Relaxed structures: Y2IrNi3As4

In Y2IrNi3As4, one As atom in 16 (site 1 of 3) was replaced by Si or Pb. All runs used one cell of 40 atoms, in which the atoms and the lattice relaxed.

Y2IrNi3As4 (P-4m2), relaxed in r2SCAN:
{"group": "P-4m2", "cell": {"a": 4.168, "c": 9.42}, "sites": [["As", "1c", 0.5, 0.5, 0.5], ["As", "1d", 0, 0, 0.5], ["As", "2g", 0, 0.5, 0.861], ["Ir", "1b", 0.5, 0.5, 0], ["Ni", "1a", 0, 0, 0], ["Ni", "2g", 0, 0.5, 0.6171], ["Y", "2g", 0, 0.5, 0.2536]]}

Y2IrNi3As4 (P-4m2), relaxed in PBEsol:
{"group": "P-4m2", "cell": {"a": 4.125, "c": 9.426}, "sites": [["As", "1c", 0.5, 0.5, 0.5], ["As", "1d", 0, 0, 0.5], ["As", "2g", 0, 0.5, 0.8605], ["Ir", "1b", 0.5, 0.5, 0], ["Ni", "1a", 0, 0, 0], ["Ni", "2g", 0, 0.5, 0.6188], ["Y", "2g", 0, 0.5, 0.2534]]}

Y2IrNi3As4 (P-4m2), relaxed in HSE06:
{"group": "P-4m2", "cell": {"a": 4.145, "c": 9.422}, "sites": [["As", "1c", 0.5, 0.5, 0.5], ["As", "1d", 0, 0, 0.5], ["As", "2g", 0, 0.5, 0.8619], ["Ir", "1b", 0.5, 0.5, 0], ["Ni", "1a", 0, 0, 0], ["Ni", "2g", 0, 0.5, 0.6181], ["Y", "2g", 0, 0.5, 0.2533]]}

Si substituting for As (site 1 of 3) in Y2IrNi3As4 (P-4m2), 1 in 16, relaxed in r2SCAN:
{"group": "I-4m2", "cell": {"a": 8.269, "c": 19.019}, "sites": [["As", "2d", 0, 0.5, 0.75], ["As", "4e", 0, 0, 0.2471], ["As", "8h", 0.2447, 0.2553, 0.25], ["As", "8i", 0, 0.2487, 0.5713], ["As", "8i", 0, 0.2513, 0.0692], ["Ir", "2a", 0, 0, 0], ["Ir", "2b", 0, 0, 0.5], ["Ir", "4f", 0, 0.5, 0.5024], ["Ni", "8g", 0.2481, 0.2481, 0.5], ["Ni", "8i", 0, 0.2474, 0.6921], ["Ni", "8i", 0, 0.2568, 0.1897], ["Si", "2c", 0, 0.5, 0.25], ["Y", "8i", 0, 0.2513, 0.8724], ["Y", "8i", 0, 0.2521, 0.3731]]}

Si substituting for As (site 1 of 3) in Y2IrNi3As4 (P-4m2), 1 in 16, relaxed in PBEsol:
{"group": "I-4m2", "cell": {"a": 8.186, "c": 19.027}, "sites": [["As", "2d", 0, 0.5, 0.75], ["As", "4e", 0, 0, 0.2475], ["As", "8h", 0.2455, 0.2545, 0.25], ["As", "8i", 0, 0.2488, 0.5713], ["As", "8i", 0, 0.2512, 0.0697], ["Ir", "2a", 0, 0, 0], ["Ir", "2b", 0, 0, 0.5], ["Ir", "4f", 0, 0.5, 0.5019], ["Ni", "8g", 0.249, 0.249, 0.5], ["Ni", "8i", 0, 0.2478, 0.6911], ["Ni", "8i", 0, 0.2561, 0.1892], ["Si", "2c", 0, 0.5, 0.25], ["Y", "8i", 0, 0.2511, 0.8728], ["Y", "8i", 0, 0.2518, 0.3732]]}

Si substituting for As (site 1 of 3) in Y2IrNi3As4 (P-4m2), 1 in 16, relaxed in HSE06:
{"group": "I-4m2", "cell": {"a": 8.243, "c": 18.957}, "sites": [["As", "2d", 0, 0.5, 0.75], ["As", "4e", 0, 0, 0.2472], ["As", "8h", 0.2453, 0.2547, 0.25], ["As", "8i", 0, 0.2487, 0.5704], ["As", "8i", 0, 0.2514, 0.0684], ["Ir", "2a", 0, 0, 0], ["Ir", "2b", 0, 0, 0.5], ["Ir", "4f", 0, 0.5, 0.5024], ["Ni", "8g", 0.2474, 0.2474, 0.5], ["Ni", "8i", 0, 0.2473, 0.6916], ["Ni", "8i", 0, 0.2568, 0.1894], ["Si", "2c", 0, 0.5, 0.25], ["Y", "8i", 0, 0.2514, 0.8726], ["Y", "8i", 0, 0.2518, 0.3733]]}

Pb substituting for As (site 1 of 3) in Y2IrNi3As4 (P-4m2), 1 in 16, relaxed in r2SCAN:
{"group": "I-4m2", "cell": {"a": 8.338, "c": 19.131}, "sites": [["As", "2d", 0, 0.5, 0.75], ["As", "4e", 0, 0, 0.2526], ["As", "8h", 0.2488, 0.2512, 0.75], ["As", "8i", 0, 0.249, 0.0686], ["As", "8i", 0, 0.2514, 0.5697], ["Ir", "2a", 0, 0, 0], ["Ir", "2b", 0, 0, 0.5], ["Ir", "4f", 0, 0.5, 0], ["Ni", "8g", 0.2481, 0.2481, 0.5], ["Ni", "8i", 0, 0.2325, 0.187], ["Ni", "8i", 0, 0.2509, 0.69], ["Pb", "2c", 0, 0.5, 0.25], ["Y", "8i", 0, 0.2449, 0.3771], ["Y", "8i", 0, 0.2509, 0.874]]}

Pb substituting for As (site 1 of 3) in Y2IrNi3As4 (P-4m2), 1 in 16, relaxed in PBEsol:
{"group": "I-4m2", "cell": {"a": 8.241, "c": 19.194}, "sites": [["As", "2d", 0, 0.5, 0.75], ["As", "4e", 0, 0, 0.2534], ["As", "8h", 0.248, 0.252, 0.75], ["As", "8i", 0, 0.249, 0.0693], ["As", "8i", 0, 0.2514, 0.5697], ["Ir", "2a", 0, 0, 0], ["Ir", "2b", 0, 0, 0.5], ["Ir", "4f", 0, 0.5, 0.0005], ["Ni", "8g", 0.2492, 0.2492, 0.5], ["Ni", "8i", 0, 0.2321, 0.1865], ["Ni", "8i", 0, 0.2516, 0.6885], ["Pb", "2c", 0, 0.5, 0.25], ["Y", "8i", 0, 0.2453, 0.377], ["Y", "8i", 0, 0.2511, 0.8746]]}

Pb substituting for As (site 1 of 3) in Y2IrNi3As4 (P-4m2), 1 in 16, relaxed in HSE06:
{"group": "I-4m2", "cell": {"a": 8.299, "c": 19.12}, "sites": [["As", "2d", 0, 0.5, 0.75], ["As", "4e", 0, 0, 0.2528], ["As", "8h", 0.2484, 0.2516, 0.75], ["As", "8i", 0, 0.2491, 0.068], ["As", "8i", 0, 0.2512, 0.5686], ["Ir", "2a", 0, 0, 0], ["Ir", "2b", 0, 0, 0.5], ["Ir", "4f", 0, 0.5, 0.0003], ["Ni", "8g", 0.2493, 0.2493, 0.5], ["Ni", "8i", 0, 0.2319, 0.1864], ["Ni", "8i", 0, 0.2511, 0.6891], ["Pb", "2c", 0, 0.5, 0.25], ["Y", "8i", 0, 0.2447, 0.3772], ["Y", "8i", 0, 0.2513, 0.8744]]}
